Trigonal Zr3SiS8 from first principles

This crystal was derived from SiS2 (P-3m1) by replacing 75% of the Si by Zr in an ordered pattern.

The geometry is from r2SCAN+D3(BJ) (our DFT code, 500 eV cutoff) under symmetry constraints. Single-point runs followed with LDA (GPAW). Values from rVV10 (our DFT code) follow a separate relaxation.

Computing times, on virtual CPUs of a shared AMD EPYC server
Method | k-points | One run
r2SCAN+D3(BJ) (our DFT code) | 5×5×5 | 54 s on 1 CPU
r2SCAN+D3(BJ) (VASP) | 5×5×5 | not given
rVV10 (our DFT code) | 5×5×5 | 42 s on 1 CPU
LDA (GPAW) | 5×5×5 | not given
r2SCAN+rVV10 (our DFT code) | 5×5×5 | 30 s on 1 CPU
HSE06+D3(BJ) (VASP) | 6×6×6 | not given
One run is the wall time to compute the 12-atom cell from scratch, at fixed geometry with those k-points, plus any analysis of its bands, orbitals and charges, which differs between methods. HSE06+D3(BJ) (VASP) takes its exact exchange from every second k-point along each axis.

The formation energy's elemental references include the S8 molecule. The density of states is a broadened average over interpolated bands, and can be 20% or more from the value at the Fermi level itself.

data_Zr3SiS8
_symmetry_space_group_name_H-M 'P-3m1'
_symmetry_Int_Tables_number 164
_cell_length_a 7.202
_cell_length_b 7.202
_cell_length_c 5.786
_cell_angle_alpha 90
_cell_angle_beta 90
_cell_angle_gamma 120
loop_
_atom_site_label
_atom_site_fract_x
_atom_site_fract_y
_atom_site_fract_z
Si1 0 0 0
Zr1 0 0.5 0
S1 0.1533 0.3066 0.2372
S2 0.6667 0.3333 0.254

Property | r2SCAN+D3(BJ) | rVV10 | LDA
Formation energy (eV/atom) | −1.499 | −1.345 | n/a
Volume per atom (Å³) | 21.66 | 22.03 | n/a
Bulk modulus (GPa) | 39 | 40 | n/a
Density of states within 0.4 eV of E_F (states/eV per atom) | 0.13 | 0.20 | 0.21
Shear modulus (GPa) | 24 | 22 | n/a

It has no band gap in r2SCAN+D3(BJ), and the states at the Fermi level are mainly S p. Local-orbital LDA in the program CP2K disagrees on the volume per atom, giving 19.99 Å³.

At 0 K, rVV10 finds no imaginary vibration at the zone centre. Its r2SCAN+D3(BJ) energy of mixing from SiS2 and ZrS2 in the P-3m1 structure is +97 meV/atom.